Relaxed structures: Ti5Nb3C4

One point defect at a time was put into Ti5Nb3C4: C vacancy (site 1 of 3); Ti vacancy (site 1 of 4); Ti vacancy (site 3 of 4). The perfect cell has 24 atoms. Its lattice was held, and the atoms relaxed.

Ti5Nb3C4 (Cm), relaxed in r2SCAN:
{"group": "Cm", "cell": {"a": 10.62, "b": 6.1, "c": 6.114, "beta": 124.97}, "sites": [["C", "2a", 0.3758, 0.5, 0.1305], ["C", "2a", 0.3789, 0.5, 0.6237], ["C", "4b", 0.1272, 0.2459, 0.1243], ["Nb", "2a", 0.1266, 0.5, 0.3762], ["Nb", "4b", 0.3768, 0.2512, 0.8769], ["Ti", "2a", 0.1205, 0, 0.362], ["Ti", "2a", 0.1206, 0, 0.8776], ["Ti", "2a", 0.1306, 0.5, 0.8894], ["Ti", "4b", 0.3695, 0.2581, 0.3691]]}

Ti5Nb3C4 (Cm), relaxed in PBEsol:
{"group": "Cm", "cell": {"a": 10.524, "b": 6.06, "c": 6.072, "beta": 125.05}, "sites": [["C", "2a", 0.1216, 0, 0.3762], ["C", "2a", 0.1244, 0, 0.87], ["C", "4b", 0.373, 0.2537, 0.8756], ["Nb", "2a", 0.3737, 0, 0.6248], ["Nb", "4b", 0.1237, 0.2487, 0.1235], ["Ti", "2a", 0.3699, 0, 0.1112], ["Ti", "2a", 0.3787, 0.5, 0.1221], ["Ti", "2a", 0.379, 0.5, 0.6371], ["Ti", "4b", 0.1297, 0.2422, 0.6301]]}

A neutral C vacancy (site 1 of 3) in Ti5Nb3C4 (Cm), 24-atom cell, relaxed in r2SCAN:
23
Lattice="0 -6.0997 0 -5.3101 -3.0499 -0.0187 1.7348 -3.0499 -10.0143" pbc="T T T"
C -2.662 -10.72 -9.403
C -0.05 -9.145 -9.367
Nb -3.597 -9.137 -8.167
Ti -0.938 -7.65 -8.188
Ti -0.975 -4.501 -8.191
Ti -3.612 -6.051 -8.143
C -1.761 -9.136 -6.909
Nb -2.667 -7.62 -5.668
Ti -0.01 -6.11 -5.55
Nb -2.658 -4.545 -5.648
Ti -0.092 -3.046 -5.633
C -3.563 -9.149 -4.374
C -0.873 -7.655 -4.389
C -0.874 -4.558 -4.389
Ti -4.473 -7.694 -3.167
Ti -4.457 -4.537 -3.155
Ti -1.781 -3.053 -3.221
Nb -1.742 -6.121 -3.116
C 0.049 -6.119 -1.87
Ti -3.517 -6.122 -0.618
Nb -0.868 -4.612 -0.597
Ti -3.539 -3.008 -0.649
Nb -0.888 -1.556 -0.596

A neutral C vacancy (site 1 of 3) in Ti5Nb3C4 (Cm), 24-atom cell, relaxed in PBEsol:
23
Lattice="0 -6.0602 0 -5.2619 -3.0301 -0.0111 1.7333 -3.0301 -9.9384" pbc="T T T"
C -2.626 -10.645 -9.324
C -0.036 -9.086 -9.298
Nb -3.55 -9.073 -8.109
Ti -0.915 -7.597 -8.12
Ti -3.565 -6.012 -8.077
Ti -0.948 -4.471 -8.116
C -1.744 -9.071 -6.856
Nb -2.64 -7.57 -5.617
Nb -2.631 -4.514 -5.603
Ti -0.078 -3.027 -5.588
Ti -0.006 -6.068 -5.514
C -0.861 -7.603 -4.354
C -0.863 -4.53 -4.353
C -3.526 -9.088 -4.337
Ti -1.759 -3.033 -3.186
Ti -4.424 -7.642 -3.131
Nb -1.721 -6.08 -3.093
Ti -4.408 -4.511 -3.125
C 0.051 -6.085 -1.852
Ti -3.489 -6.087 -0.606
Nb -0.858 -4.585 -0.599
Ti -3.502 -2.995 -0.63
Nb -0.878 -1.548 -0.589

A neutral Ti vacancy (site 1 of 4) in Ti5Nb3C4 (Cm), 24-atom cell, relaxed in r2SCAN:
23
Lattice="0 -6.0997 0 -5.3101 -3.0499 -0.0187 1.7348 -3.0499 -10.0143" pbc="T T T"
C -2.658 -10.645 -9.432
C -0.114 -9.15 -9.405
C -2.658 -7.654 -9.432
Nb -3.537 -9.15 -8.203
Ti -0.98 -7.696 -8.21
Ti -0.98 -4.504 -8.21
C -1.761 -9.15 -6.927
Nb -2.639 -7.655 -5.619
Nb -2.639 -4.544 -5.619
Ti -0.089 -3.05 -5.63
Ti -0.002 -6.1 -5.544
C -3.549 -9.15 -4.359
C -0.873 -7.653 -4.382
C -0.873 -4.547 -4.382
Ti -4.462 -7.674 -3.17
Ti -4.462 -4.525 -3.17
Ti -1.774 -3.05 -3.189
Nb -1.737 -6.1 -3.122
C 0.052 -6.1 -1.872
Ti -3.539 -6.1 -0.668
Nb -0.857 -4.633 -0.553
Ti -3.654 -3.05 -0.552
Nb -0.857 -1.467 -0.553

A neutral Ti vacancy (site 1 of 4) in Ti5Nb3C4 (Cm), 24-atom cell, relaxed in PBEsol:
23
Lattice="0 -6.0602 0 -5.2619 -3.0301 -0.0111 1.7333 -3.0301 -9.9384" pbc="T T T"
C -2.623 -10.585 -9.344
C -0.086 -9.09 -9.323
C -2.623 -7.596 -9.344
Nb -3.493 -9.09 -8.129
Ti -0.95 -7.64 -8.137
Ti -0.95 -4.48 -8.137
C -1.734 -9.09 -6.87
Nb -2.613 -7.603 -5.581
Nb -2.613 -4.517 -5.581
Ti -0.074 -3.03 -5.586
Ti 0.002 -6.06 -5.502
C -3.513 -9.09 -4.326
C -0.862 -7.6 -4.349
C -0.862 -4.52 -4.349
Ti -1.755 -3.03 -3.161
Ti -4.416 -7.623 -3.135
Nb -1.723 -6.06 -3.1
Ti -4.416 -4.498 -3.135
C 0.045 -6.06 -1.857
Ti -3.51 -6.06 -0.655
Nb -0.851 -4.598 -0.554
Nb -0.851 -1.462 -0.554
Ti -3.609 -3.03 -0.548

A neutral Ti vacancy (site 3 of 4) in Ti5Nb3C4 (Cm), 24-atom cell, relaxed in r2SCAN:
23
Lattice="0 -6.0997 0 -5.3101 -3.0499 -0.0187 1.7348 -3.0499 -10.0143" pbc="T T T"
C -2.681 -10.717 -9.378
C -0.03 -9.179 -9.388
C -2.719 -7.606 -9.43
Nb -3.469 -9.118 -8.161
Ti -3.598 -6.13 -8.236
Ti -0.964 -4.461 -8.183
C -1.757 -9.155 -6.89
Nb -2.629 -7.665 -5.682
Ti -0.097 -3.045 -5.662
Nb -2.664 -4.584 -5.6
Ti -0.001 -6.094 -5.537
C -3.564 -9.121 -4.373
C -0.868 -7.644 -4.417
C -0.855 -4.544 -4.388
Ti -4.465 -7.658 -3.166
Ti -4.466 -4.508 -3.177
Ti -1.783 -3.044 -3.226
Nb -1.753 -6.097 -3.14
C 0.038 -6.084 -1.878
Nb -0.894 -1.546 -0.67
Nb -0.905 -4.626 -0.574
Ti -3.624 -3.074 -0.582
Ti -3.519 -6.073 -0.503

A neutral Ti vacancy (site 3 of 4) in Ti5Nb3C4 (Cm), 24-atom cell, relaxed in PBEsol:
23
Lattice="0 -6.0602 0 -5.2619 -3.0301 -0.0111 1.7333 -3.0301 -9.9384" pbc="T T T"
C -2.643 -10.645 -9.304
C -0.024 -9.114 -9.307
C -2.671 -7.559 -9.339
Ti -3.552 -6.085 -8.157
Nb -3.439 -9.069 -8.095
Ti -0.941 -4.448 -8.115
C -1.728 -9.089 -6.845
Nb -2.602 -7.613 -5.636
Nb -2.631 -4.548 -5.555
Ti -0.079 -3.026 -5.617
Ti 0.005 -6.056 -5.504
C -0.854 -7.593 -4.379
C -0.844 -4.518 -4.356
C -3.523 -9.064 -4.337
Ti -1.757 -3.024 -3.194
Ti -4.416 -7.61 -3.134
Nb -1.734 -6.058 -3.117
Ti -4.416 -4.48 -3.142
C 0.034 -6.045 -1.862
Nb -0.885 -1.528 -0.661
Nb -0.899 -4.592 -0.567
Ti -3.585 -3.053 -0.572
Ti -3.493 -6.039 -0.503
